In5GaP2As4 (P4mm)

The starting structure is that of InAs (Fm-3m), with 1/3 of the As replaced by P and 1/6 of the In replaced by Ga in one ordered arrangement.

How was it computed?
The geometry is from r2SCAN (VASP, 450 eV cutoff) under symmetry constraints. Single-point runs followed with the hybrid HSE06 (VASP). Values from PBEsol (VASP) follow a separate relaxation.

Computing times, on virtual CPUs of a shared Intel Xeon server
Method | k-points | One run
r2SCAN (VASP) | 8×8×2 | 3.7 min on 4 CPUs
PBEsol (VASP) | 8×8×2 | 3.3 min on 2 CPUs
MS0 (VASP) | 8×8×2 | 5.3 min on 4 CPUs
HSE06 (VASP) | 8×8×2 | 27 min on 16 CPUs
HSE12s (VASP) | 8×8×2 | 25 min on 16 CPUs
One run is the wall time to compute the 12-atom cell from scratch, at fixed geometry with those k-points, plus any analysis of its bands, orbitals and charges, which differs between methods. HSE06 (VASP) takes its exact exchange from every second k-point along each axis. HSE12s (VASP) takes its exact exchange from every second k-point along each axis.

A machine-learned potential finds that this structure, once disturbed, distorts and gains at least 24 meV per atom. The formation energy's elemental references include orthorhombic P. HSE06 tends to make a metal's bands too wide and its moments too large, so a GGA is often nearer to measurement. The density of states is a broadened average over interpolated bands, and can be 20% or more from the value at the Fermi level itself. The k-mesh alone can make changes of about 3% in the density of states, so its trend here is hardly resolved.

Where are the atoms?
The crystal is tetragonal (P4mm). Its primitive cell in POSCAR format:
In5GaP2As4
1.0
3.9515 0 0
0 3.9515 0
0 0 16.6832
P Ga As In
2 1 4 5
Direct
0 0 0.3351
0 0 0.6601
0.5 0.5 0.3346
0 0 0.0059
0.5 0.5 0.1804
0.5 0.5 0.4888
0.5 0.5 0.8324
0 0 0.175
0 0 0.4963
0.5 0.5 0.6624
0 0 0.8266
0.5 0.5 0.0023

What does the calculation predict?
Formation energy (eV/atom): r2SCAN gives −0.086, PBEsol gives −0.018
Volume per atom (Å³): r2SCAN gives 21.71, PBEsol gives 21.32
Density of states within 0.4 eV of E_F (states/eV per atom): r2SCAN gives 0.46, HSE06 gives 0.39, PBEsol gives 0.48

It has no band gap in r2SCAN, and the states at the Fermi level are mainly As p and P p. It has none in HSE06 or HSE12s either. The tight-binding model GFN1-xTB has no result, as it failed a test of convergence. The machine-learned potential MACE-MPA-0 has no result, as it relaxes the crystal to another structure.